Relaxed structures: VGaSb

Films of VGaSb with (0001) faces were cut to different thicknesses. Each has the bulk's composition, and bare surfaces. The in-plane lattice was held at the bulk's, and all atoms relaxed.

The (0001) surface of VGaSb (P3112), 4.6 Å film, spin-polarized, relaxed in PBEsol (VASP):
6
Lattice="4.9892 0 0 -2.4946 4.3208 0 0 0 15.3132" pbc="T T F"
Sb 2.456 2.999 6.037
Ga 0.192 1.501 6.672
V 2.574 0.374 6.92
V 3.458 1.905 8.393
Ga 1.291 3.404 8.641
Sb 1.125 0.694 9.276

The (0001) surface of VGaSb (P3112), 6.9 Å film, spin-polarized, relaxed in PBEsol (VASP) (doubtful):
9
Lattice="4.9892 0 0 -2.4946 4.3208 0 0 0 17.6264" pbc="T T F"
Sb 2.495 2.952 6.187
Ga -0.052 1.646 6.506
V 2.576 0.188 6.695
Sb 1.083 0.625 8.813
V 3.563 2.057 8.813
Ga 1.142 3.54 8.813
V 1.451 2.137 10.931
Ga -1.095 3.453 11.12
Sb 3.804 0.685 11.439

The (0001) surface of VGaSb (P3112), 9.3 Å film, spin-polarized, relaxed in PBEsol (VASP):
12
Lattice="4.9892 0 0 -2.4946 4.3208 0 0 0 19.9396" pbc="T T F"
Sb 2.578 2.899 6.175
Ga -0.012 1.553 6.543
V 2.542 0.085 6.669
Ga 1.225 3.492 8.734
V 3.66 2.176 8.811
Sb 1.205 0.673 8.861
Sb 3.784 0.673 11.079
V 1.329 2.176 11.129
Ga -1.225 3.492 11.206
V 2.447 0.085 13.271
Ga 0.012 1.553 13.396
Sb 2.412 2.899 13.764

The (0001) surface of VGaSb (P3112), 11.6 Å film, spin-polarized, relaxed in PBEsol (VASP):
15
Lattice="4.9892 0 0 -2.4946 4.3208 0 0 0 22.2528" pbc="T T F"
Sb 2.556 2.89 6.181
Ga -0.042 1.559 6.522
V 2.524 0.059 6.656
Sb 1.186 0.706 8.832
V 3.671 2.186 8.814
Ga 1.223 3.531 8.754
Sb 3.768 0.705 11.126
V 1.263 2.151 11.126
Ga -1.145 3.542 11.126
V 2.438 0.049 13.439
Sb 2.476 2.941 13.42
Ga 0.048 1.496 13.499
V 3.706 2.106 15.597
Ga 1.124 3.578 15.731
Sb 1.27 0.663 16.072
